Relaxed structures: NaAuF4

One point defect at a time was put into NaAuF4: F vacancy; F interstitial. The perfect cell has 24 atoms. Its lattice was held, and the atoms relaxed.

NaAuF4 (I4/mcm), relaxed in r2SCAN (VASP):
{"group": "I4/mcm", "cell": {"a": 5.585, "c": 10.425}, "sites": [["Au", "4d", 0, 0.5, 0], ["F", "16l", 0.1753, 0.3247, 0.3689], ["Na", "4a", 0, 0, 0.25]]}

A neutral F vacancy in NaAuF4 (I4/mcm), 24-atom cell, spin-polarized, relaxed in r2SCAN (VASP):
23
Lattice="-2.7927 2.7927 -5.2126 2.7927 -2.7927 -5.2126 -5.5854 -5.5854 0" pbc="T T T"
F -0.998 -1.828 -9.092
F -4.647 -3.792 -9.021
Na 0.092 -0.141 -7.922
Na -2.788 -2.826 -7.814
F -3.841 -4.661 -6.553
F -4.543 -1.751 -6.643
F -1.729 -0.89 -6.605
F -0.978 -3.771 -6.51
F 0.973 -1.82 -6.538
Au -5.547 -2.754 -5.262
Au -2.833 -5.625 -5.187
Au 0.002 -2.791 -5.154
Au -2.779 0.014 -5.242
F -6.611 -3.818 -3.955
F -1.828 -0.998 -3.879
F -3.792 -4.647 -3.808
F -0.98 -3.772 -3.804
F 0.983 -1.809 -3.773
F -4.53 -1.737 -3.733
Na -0.141 0.092 -2.709
Na -2.826 -2.788 -2.602
F -0.89 -1.729 -1.393
F -4.661 -3.841 -1.34

A neutral F vacancy in NaAuF4 (I4/mcm), 24-atom cell, spin-polarized, relaxed in PBEsol (VASP):
23
Lattice="-2.8252 2.8252 -5.2359 2.8252 -2.8252 -5.2359 -5.6505 -5.6505 0" pbc="T T T"
F -0.994 -1.859 -9.154
F -4.716 -3.828 -9.066
Na 0.092 -0.144 -7.976
Na -2.822 -2.85 -7.842
F -3.889 -4.738 -6.557
F 0.964 -1.861 -6.564
F -4.594 -1.769 -6.643
F -1.754 -0.881 -6.631
F -0.986 -3.811 -6.527
Au -5.595 -2.77 -5.269
Au -2.803 0.022 -5.274
Au -2.876 -5.701 -5.202
Au -0.002 -2.828 -5.181
F -6.674 -3.848 -3.999
F -1.859 -0.994 -3.918
F -3.828 -4.716 -3.83
F -0.978 -3.803 -3.827
F 0.982 -1.844 -3.815
F -4.587 -1.761 -3.73
Na -0.144 0.092 -2.74
Na -2.85 -2.822 -2.606
F -0.881 -1.754 -1.395
F -4.738 -3.889 -1.321

A neutral F interstitial in NaAuF4 (I4/mcm), 24-atom cell, spin-polarized, relaxed in r2SCAN (VASP):
{"group": "C2/m", "cell": {"a": 7.899, "b": 10.425, "c": 7.899, "beta": 90.0}, "sites": [["Au", "4i", 0.228, 0.5, 0.2509], ["Au", "4i", 0.2321, 0, 0.2483], ["F", "2d", 0, 0.5, 0.5], ["F", "8j", 0.0598, 0.3649, 0.2307], ["F", "8j", 0.0973, 0.1306, 0.7436], ["F", "8j", 0.2231, 0.1331, 0.4198], ["F", "8j", 0.2394, 0.1294, 0.0711], ["Na", "4g", 0, 0.2444, 0], ["Na", "4h", 0, 0.2664, 0.5]]}

A neutral F interstitial in NaAuF4 (I4/mcm), 24-atom cell, spin-polarized, relaxed in PBEsol (VASP):
{"group": "C2/m", "cell": {"a": 7.991, "b": 10.472, "c": 7.991, "beta": 90.0}, "sites": [["Au", "4i", 0.2292, 0.5, 0.2461], ["Au", "4i", 0.2304, 0, 0.2531], ["F", "2d", 0, 0.5, 0.5], ["F", "8j", 0.0626, 0.3666, 0.2269], ["F", "8j", 0.0987, 0.1297, 0.7477], ["F", "8j", 0.2184, 0.132, 0.4215], ["F", "8j", 0.2392, 0.1282, 0.0787], ["Na", "4g", 0, 0.2434, 0], ["Na", "4h", 0, 0.2748, 0.5]]}
